Relaxed structures: ZrSiS

Films of ZrSiS with (100) faces were cut to different thicknesses. Each has the bulk's composition, and bare surfaces. The in-plane lattice was held at the bulk's, and all atoms relaxed.

The (100) surface of ZrSiS (P4/nmm), 5.3 Å film, relaxed in r2SCAN (VASP):
9
Lattice="3.5468 0 0 0 8.1584 0 0 0 16.5497" pbc="T T F"
S 0 3.219 6.474
Zr 0 5.857 6.641
Si 1.773 8.038 6.555
Zr 1.773 2.401 8.275
S 1.773 5.079 8.275
Si 0 8.141 8.275
Zr 0 5.857 9.909
Si 1.773 8.038 9.995
S 0 3.219 10.076

The (100) surface of ZrSiS (P4/nmm), 5.3 Å film, relaxed in PBE (VASP):
9
Lattice="3.5489 0 0 0 8.1684 0 0 0 16.5497" pbc="T T F"
S 0 3.222 6.474
Si 1.774 8.054 6.546
Zr 0 5.862 6.635
Zr 1.774 2.401 8.275
S 1.774 5.082 8.275
Si 0 8.151 8.275
Zr 0 5.862 9.915
Si 1.774 8.054 10.003
S 0 3.222 10.076

The (100) surface of ZrSiS (P4/nmm), 8.9 Å film, relaxed in r2SCAN (VASP):
15
Lattice="3.5468 0 0 0 8.1584 0 0 0 20.0995" pbc="T T F"
S 0 3.224 6.417
Si 1.773 7.986 6.484
Zr 0 5.838 6.73
Si 0 0.03 8.181
Zr 1.773 2.308 8.153
S 1.773 5.057 8.374
Si 1.773 0.064 10.05
S 0 3.064 10.05
Zr 0 5.991 10.05
S 1.773 5.057 11.726
Si 0 0.03 11.918
Zr 1.773 2.308 11.946
Zr 0 5.838 13.369
Si 1.773 7.986 13.615
S 0 3.224 13.683

The (100) surface of ZrSiS (P4/nmm), 8.9 Å film, relaxed in PBE (VASP):
15
Lattice="3.5489 0 0 0 8.1684 0 0 0 20.0995" pbc="T T F"
S 0 3.222 6.415
Si 1.774 8.004 6.465
Zr 0 5.841 6.726
Si 0 0.03 8.182
Zr 1.774 2.312 8.157
S 1.774 5.057 8.373
Si 1.774 0.073 10.05
S 0 3.071 10.05
Zr 0 5.998 10.05
S 1.774 5.057 11.727
Si 0 0.03 11.917
Zr 1.774 2.312 11.942
Zr 0 5.841 13.374
Si 1.774 8.004 13.634
S 0 3.222 13.685

The (100) surface of ZrSiS (P4/nmm), 12.4 Å film, relaxed in r2SCAN (VASP):
21
Lattice="3.5468 0 0 0 8.1584 0 0 0 23.6492" pbc="T T F"
S 0 3.215 6.394
Si 1.773 7.953 6.475
Zr 0 5.817 6.773
Zr 1.773 2.284 8.115
Si 0 0.014 8.157
S 1.773 5.058 8.424
Si 1.773 0.055 10.013
S 0 3.07 10.016
Zr 0 5.999 10.109
Si 0 0.064 11.825
Zr 1.773 2.239 11.825
S 1.773 5.089 11.825
Zr 0 5.999 13.54
Si 1.773 0.055 13.636
S 0 3.07 13.634
S 1.773 5.058 15.225
Si 0 0.014 15.492
Zr 1.773 2.284 15.535
Zr 0 5.817 16.876
Si 1.773 7.953 17.174
S 0 3.215 17.255

The (100) surface of ZrSiS (P4/nmm), 12.4 Å film, relaxed in PBE (VASP):
21
Lattice="3.5489 0 0 0 8.1684 0 0 0 23.6492" pbc="T T F"
S 0 3.212 6.39
Si 1.774 7.967 6.452
Zr 0 5.82 6.764
Zr 1.774 2.288 8.119
Si 0 0.015 8.152
S 1.774 5.057 8.42
Si 1.774 0.063 10.005
S 0 3.082 10.015
Zr 0 6.002 10.107
Si 0 0.067 11.825
Zr 1.774 2.246 11.825
S 1.774 5.089 11.825
Zr 0 6.002 13.542
Si 1.774 0.063 13.644
S 0 3.082 13.634
S 1.774 5.057 15.229
Si 0 0.015 15.497
Zr 1.774 2.288 15.53
Zr 0 5.82 16.886
Si 1.774 7.967 17.197
S 0 3.212 17.259

The (100) surface of ZrSiS (P4/nmm), 16.0 Å film, relaxed in r2SCAN (VASP):
27
Lattice="3.5468 0 0 0 8.1584 0 0 0 27.199" pbc="T T F"
S 0 3.199 6.401
Si 1.773 7.929 6.469
Zr 0 5.815 6.777
Si 0 -0.001 8.144
Zr 1.773 2.273 8.105
S 1.773 5.042 8.433
Si 1.773 0.044 10.011
S 0 3.062 10.012
Zr 0 5.993 10.122
Si 0 0.048 11.802
Zr 1.773 2.232 11.802
S 1.773 5.099 11.858
Si 1.773 0.047 13.599
S 0 3.107 13.599
Zr 0 6.014 13.599
S 1.773 5.099 15.341
Si 0 0.048 15.397
Zr 1.773 2.232 15.397
Zr 0 5.993 17.077
Si 1.773 0.044 17.188
S 0 3.062 17.187
S 1.773 5.042 18.766
Si 0 -0.001 19.055
Zr 1.773 2.273 19.094
Zr 0 5.815 20.422
Si 1.773 7.929 20.73
S 0 3.199 20.798

The (100) surface of ZrSiS (P4/nmm), 16.0 Å film, relaxed in PBE (VASP):
27
Lattice="3.5489 0 0 0 8.1684 0 0 0 27.199" pbc="T T F"
S 0 3.203 6.389
Si 1.774 7.948 6.449
Zr 0 5.81 6.775
Si 0 0.003 8.145
Zr 1.774 2.274 8.107
S 1.774 5.042 8.434
Si 1.774 0.046 10
S 0 3.072 10.008
Zr 0 5.994 10.12
Si 0 0.051 11.803
Zr 1.774 2.239 11.801
S 1.774 5.097 11.859
Si 1.774 0.054 13.599
S 0 3.117 13.599
Zr 0 6.021 13.599
S 1.774 5.097 15.34
Si 0 0.051 15.396
Zr 1.774 2.239 15.398
Zr 0 5.994 17.079
Si 1.774 0.046 17.199
S 0 3.072 17.191
S 1.774 5.042 18.765
Si 0 0.003 19.054
Zr 1.774 2.274 19.092
Zr 0 5.81 20.424
Si 1.774 7.948 20.75
S 0 3.203 20.81
